Relaxed structures: TaNbCN

In TaNbCN, every Nb atom was replaced by V, Mo, Ru or W. Each began in the structure of TaNbCN, and the atoms and the lattice relaxed within its symmetry.

TaVCN (P-6), relaxed in PBEsol (VASP):
{"group": "P-6", "cell": {"a": 5.059, "c": 5.677}, "sites": [["C", "3j", 0.015, 0.4193, 0], ["N", "3k", 0.0107, 0.3821, 0.5], ["Ta", "1a", 0, 0, 0], ["Ta", "2i", "2/3", "1/3", 0.2507], ["V", "1b", 0, 0, 0.5], ["V", "2h", "1/3", "2/3", 0.2504]]}

TaMoCN (P-6), relaxed in r2SCAN (VASP):
{"group": "P-6", "cell": {"a": 5.225, "c": 5.743}, "sites": [["C", "3j", 0.0054, 0.3987, 0], ["Mo", "1b", 0, 0, 0.5], ["Mo", "2h", "1/3", "2/3", 0.2449], ["N", "3k", 0.0033, 0.3855, 0.5], ["Ta", "1a", 0, 0, 0], ["Ta", "2i", "2/3", "1/3", 0.248]]}

TaMoCN (P-6), relaxed in PBEsol (VASP):
{"group": "P-6", "cell": {"a": 5.191, "c": 5.713}, "sites": [["C", "3j", 0.0066, 0.4016, 0], ["Mo", "1b", 0, 0, 0.5], ["Mo", "2h", "1/3", "2/3", 0.2465], ["N", "3k", 0.0043, 0.3868, 0.5], ["Ta", "1a", 0, 0, 0], ["Ta", "2i", "2/3", "1/3", 0.2489]]}

TaRuCN (P-6), unstable to distortion according to a learned potential, relaxed in PBEsol (VASP):
{"group": "P-6", "cell": {"a": 5.119, "c": 5.802}, "sites": [["C", "3j", 0.0091, 0.4051, 0], ["N", "3k", 0.0014, 0.3788, 0.5], ["Ru", "1b", 0, 0, 0.5], ["Ru", "2h", "1/3", "2/3", 0.2462], ["Ta", "1a", 0, 0, 0], ["Ta", "2i", "2/3", "1/3", 0.2479]]}

TaWCN (P-6), relaxed in PBEsol (VASP):
{"group": "P-6", "cell": {"a": 5.198, "c": 5.731}, "sites": [["C", "3j", 0.0058, 0.4016, 0], ["N", "3k", 0.007, 0.3884, 0.5], ["Ta", "1a", 0, 0, 0], ["Ta", "2i", "2/3", "1/3", 0.2479], ["W", "1b", 0, 0, 0.5], ["W", "2h", "1/3", "2/3", 0.2445]]}

TaVCN (P-6), held on the lattice of TaNbCN, relaxed in r2SCAN (VASP):
{"group": "P-6", "cell": {"a": 5.271, "c": 5.9}, "sites": [["C", "3j", 0.0636, 0.3229, 0], ["N", "3k", 0.0362, 0.3321, 0.5], ["Ta", "1e", "2/3", "1/3", 0], ["Ta", "2h", "1/3", "2/3", 0.2499], ["V", "1f", "2/3", "1/3", 0.5], ["V", "2g", 0, 0, 0.2405]]}

TaVCN (P-6), held on the lattice of TaNbCN, relaxed in PBEsol (VASP):
{"group": "P-6", "cell": {"a": 5.234, "c": 5.868}, "sites": [["C", "3j", 0.0117, 0.4114, 0], ["N", "3k", 0.0043, 0.3742, 0.5], ["Ta", "1a", 0, 0, 0], ["Ta", "2i", "2/3", "1/3", 0.2502], ["V", "1b", 0, 0, 0.5], ["V", "2h", "1/3", "2/3", 0.2444]]}
